Relaxed structures: Pb2HfSnO6

In Pb2HfSnO6, every Hf atom was replaced by Zr or Nb. Each began in the structure of Pb2HfSnO6, and the atoms and the lattice relaxed within its symmetry.

Pb2HfSnO6 (P4/mmm), unstable to distortion according to a learned potential, relaxed in AM05 (Quantum ESPRESSO):
{"group": "P4/mmm", "cell": {"a": 4.114, "c": 8.154}, "sites": [["Hf", "1d", 0.5, 0.5, 0.5], ["O", "2e", 0, 0.5, 0.5], ["O", "2f", 0, 0.5, 0], ["O", "2h", 0.5, 0.5, 0.2486], ["Pb", "2g", 0, 0, 0.2476], ["Sn", "1c", 0.5, 0.5, 0]]}

Pb2NbSnO6 (P4/mmm), unstable to distortion according to a learned potential, relaxed in r2SCAN (VASP) (doubtful: two programs disagree under PBEsol):
{"group": "P4/mmm", "cell": {"a": 4.085, "c": 8.167}, "sites": [["Nb", "1d", 0.5, 0.5, 0.5], ["O", "2e", 0, 0.5, 0.5], ["O", "2f", 0, 0.5, 0], ["O", "2h", 0.5, 0.5, 0.256], ["Pb", "2g", 0, 0, 0.2462], ["Sn", "1c", 0.5, 0.5, 0]]}

Pb2NbSnO6 (P4/mmm), unstable to distortion according to a learned potential, relaxed in AM05 (Quantum ESPRESSO):
{"group": "P4/mmm", "cell": {"a": 4.088, "c": 8.173}, "sites": [["Nb", "1d", 0.5, 0.5, 0.5], ["O", "2e", 0, 0.5, 0.5], ["O", "2f", 0, 0.5, 0], ["O", "2h", 0.5, 0.5, 0.2593], ["Pb", "2g", 0, 0, 0.246], ["Sn", "1c", 0.5, 0.5, 0]]}
